Li2ScVRh4 (R-3m)

Li2ScVRh4 was derived from Li2ScNbRh4 (R-3m; itself made from LiTiRh2 by substitution) by replacing Nb by V.

Structure relaxed by PBE in the program GPAW. Relaxed separately: the machine-learned potential PET-OMat-S.

Computing times, on virtual CPUs of a shared server
Method | k-points | One run
PBE (GPAW) | 9×9×9 | 3.8 min on 8 CPUs
MS2 (VASP) | 9×9×9 | not given
PET-OMat-S | n/a | under 1 s on 1 CPU
One run is the wall time to compute the 8-atom cell from scratch, at fixed geometry with those k-points, plus any analysis of its bands, orbitals and charges, which differs between methods.

The density of states is a broadened average over interpolated bands, and can be 20% or more from the value at the Fermi level itself.

Property | Method and value
Formation energy (eV/atom) | PBE gives −0.492, PET-OMat-S gives −0.492
Volume per atom (Å³) | PBE gives 13.98, PET-OMat-S gives 13.86
Bulk modulus (GPa) | PET-OMat-S gives 139
Density of states at E_F (states/eV per atom) | PBE gives 0.61

It has no band gap in PBE, and the states at the Fermi level are mainly Rh d and V d.

At 0 K, PET-OMat-S finds no imaginary vibration in a supercell of 32 atoms.

The crystal is trigonal (R-3m). Its primitive cell in extended XYZ format, in Å:
8
Lattice="2.1449 3.715 0 -2.1449 3.715 0 0 -2.4767 7.0203" pbc="T T T"
Li 0 4.953 1.762
Li 0 0 5.258
Sc 0 2.477 3.51
V 0 0 0
Rh 0 2.477 0.776
Rh 0 0 2.512
Rh 0 4.953 4.508
Rh 0 2.477 6.245